CsNaBi3 (Fmmm)

This crystal was derived from CsKSb3 (Fmmm) by replacing Sb by Bi, then replacing K by Na.

How was it computed?
VASP relaxed the cell in r2SCAN, with PBE PAW potentials (Na_pv, Cs_sv, Bi_d), a 450 eV cutoff, Gaussian smearing of 0.1 eV. That geometry also served for MVS (VASP). A copy was also relaxed with PBEsol (GPAW) and the machine-learned potential PET-OMAD-S.

Computing times, on virtual CPUs of a shared Intel Xeon server
Method | k-points | One run
r2SCAN (VASP) | 5×5×5 | not given
PBEsol (GPAW) | 5×5×5 | 3.8 min on 8 CPUs
MVS (VASP) | 5×5×5 | not given
PET-OMAD-S | n/a | under 1 s on 1 CPU
One run is the wall time to compute the 10-atom cell from scratch, at fixed geometry with those k-points, plus any analysis of its bands, orbitals and charges, which differs between methods.

MVS is the meta-GGA “made very simple”, a forerunner of SCAN. The density of states is a broadened average over interpolated bands, and can be 20% or more from the value at the Fermi level itself.

Where are the atoms?
data_CsNaBi3
_symmetry_space_group_name_H-M 'Fmmm'
_symmetry_Int_Tables_number 69
_cell_length_a 9.065
_cell_length_b 10.306
_cell_length_c 18.384
_cell_angle_alpha 90
_cell_angle_beta 90
_cell_angle_gamma 90
loop_
_atom_site_label
_atom_site_fract_x
_atom_site_fract_y
_atom_site_fract_z
Na1 0 0.2178 0
Bi1 0 0 0.1427
Bi2 0.3053 0 0.079
Cs1 0.25 0.25 0.25

What does the calculation predict?
Method | Formation energy (eV/atom) | Volume per atom (Å³) | Density of states at E_F (states/eV per atom)
r2SCAN | −0.290 | 42.94 | 0.32
PBEsol | −0.191 | 40.80 | 0.41
PET-OMAD-S | −0.197 | 41.30 | n/a
MVS | n/a | n/a | 0.25

It has no band gap in r2SCAN, and the states at the Fermi level are mainly Bi p.

What is known of its stability?
At 0 K, PET-OMAD-S finds a vibration that is very soft or unstable.